Relaxed structures: Na4Li4HfSnO8

In Na4Li4HfSnO8, every Sn atom was replaced by Ti or Zr. Each began in the structure of Na4Li4HfSnO8, and the atoms and the lattice relaxed within its symmetry.

Na4Li4HfSnO8 (P-1), relaxed in PBEsol (VASP):
{"group": "P-1", "cell": {"a": 5.724, "b": 6.354, "c": 6.379, "alpha": 104.53, "beta": 106.19, "gamma": 92.48}, "sites": [["Hf", "1b", 0, 0, 0.5], ["Li", "2i", 0.0706, 0.3838, 0.862], ["Li", "2i", 0.0737, 0.3836, 0.3659], ["Na", "2i", 0.4299, 0.7834, 0.3039], ["Na", "2i", 0.4338, 0.7854, 0.8044], ["O", "2i", 0.123, 0.6994, 0.9554], ["O", "2i", 0.1248, 0.6979, 0.4559], ["O", "2i", 0.2415, 0.1161, 0.3424], ["O", "2i", 0.2417, 0.1176, 0.8367], ["Sn", "1a", 0, 0, 0]]}

Na4Li4HfTiO8 (P-1), relaxed in PBEsol (VASP):
{"group": "P-1", "cell": {"a": 5.66, "b": 6.256, "c": 6.261, "alpha": 104.47, "beta": 92.07, "gamma": 106.02}, "sites": [["Hf", "1c", 0, 0.5, 0], ["Li", "2i", 0.0707, 0.3597, 0.3791], ["Li", "2i", 0.0717, 0.8659, 0.3809], ["Na", "2i", 0.4333, 0.3021, 0.7822], ["Na", "2i", 0.4376, 0.8068, 0.7851], ["O", "2i", 0.1222, 0.9587, 0.7106], ["O", "2i", 0.1289, 0.4548, 0.6942], ["O", "2i", 0.2331, 0.3288, 0.1102], ["O", "2i", 0.2338, 0.843, 0.1121], ["Ti", "1a", 0, 0, 0]]}

Na4Li4HfZrO8 (P-1), relaxed in PBEsol (VASP):
{"group": "P-1", "cell": {"a": 5.709, "b": 6.37, "c": 6.409, "alpha": 104.56, "beta": 106.3, "gamma": 92.14}, "sites": [["Hf", "1b", 0, 0, 0.5], ["Li", "2i", 0.0696, 0.3826, 0.8623], ["Li", "2i", 0.0701, 0.3834, 0.3643], ["Na", "2i", 0.4329, 0.7809, 0.803], ["Na", "2i", 0.4334, 0.7809, 0.3043], ["O", "2i", 0.1266, 0.6978, 0.4562], ["O", "2i", 0.1271, 0.6959, 0.9557], ["O", "2i", 0.2374, 0.114, 0.3403], ["O", "2i", 0.2376, 0.1138, 0.8354], ["Zr", "1a", 0, 0, 0]]}
